Hexagonal Mn2Se3O9 from first principles

The starting structure is that of Fe2Se3O9 (P63/m), with Fe replaced by Mn.

VASP relaxed the atoms and the lattice in PBE+U, with PBE PAW potentials (O, Mn_pv, Se), a 520 eV cutoff, Gaussian smearing of 0.05 eV, U = 3.9 eV on Mn d and 3×3×3 k-points along the computed cell's own vectors. r2SCAN was run once at that geometry, with no U, from the same starting spins. The spins are collinear and spin–orbit coupling is left out, so no moment has an orbital part. An atom's moment is the part within a sphere round it, so the atoms' moments needn't add up to the cell's. In a test, such moments on V to Ni lay typically 0.2 to 0.4 μB from measured ordered moments. In a test, a search of spin orders like the one below ended with antiparallel spins for three in four known antiferromagnets, and with parallel ones for seven in eight ferromagnets.

Computing times, on virtual CPUs of a shared Intel Xeon server
Method | k-points | Work | Runs | Total CPU time
PBE+U (VASP) | 3×3×3 | 1 cell of 28 atoms, relaxed | 6 | 2.1 h
r2SCAN (VASP) | 3×3×3 | 1 cell of 28 atoms, fixed geometry | 1 | 32 min
A total includes any relaxation, mostly from another method's geometry, and further runs for band edges, spin states, other properties or references, whose cells and meshes can differ.

A machine-learned potential finds that the relaxed structure, once disturbed, distorts and gains about 18 meV per atom or more. In a metal, r2SCAN tends to overstate moments. The PBE+U formation energy is against the pure elements, each relaxed by the same method but with no U on Mn. It includes the fitted corrections of Wang et al. (2021) that the Materials Project uses: −0.687 eV for each O and −1.668 eV for each Mn. In a test on known compounds, such values lay typically 0.05 eV per atom from measured enthalpies, and over 0.18 in one case of ten. It doesn't show whether the crystal is stable against other compounds.

Net spin moment of the 28-atom cell: PBE+U gives 16.00 μB, r2SCAN gives 16.00 μB
Formation energy: PBE+U gives −1.484 eV/atom
Volume: PBE+U gives 16.15 Å³ per atom

In PBE+U the state given has parallel spins, and no gap or one of under 0.1 eV. Its spins started with sizes of 5 μB on Mn. The crystal was first relaxed from a start with parallel spins, and two other patterns of signs were then tried at that geometry. The first state is the one given. The nearest other had antiparallel spins that cancel, and lay 13 meV per atom of Mn above it. An order that wasn't tried may lie lower. The relaxation kept the symmetry of the atoms and their starting spins. Any distortions of under 0.02 Å were then averaged out.

The crystal is hexagonal, P63/m (No. 176), with a = 8.252 Å, c = 7.668 Å. These and the sites are of the conventional cell, and the computed one has 28 atoms.

Element | Site | Position | Spin moment in PBE+U (μB) | Spin moment in r2SCAN (μB)
O | 12i | 0.2521, 0.4240, 0.0701 | −0.06 | −0.03
O | 6h | 0.6030, 0.1247, 1/4 | −0.06 | −0.02
Mn | 4f | 2/3, 1/3, 0.0521 | 4.16 | 3.93
Se | 6h | 0.2806, 0.3196, 1/4 | 0.01 | 0.03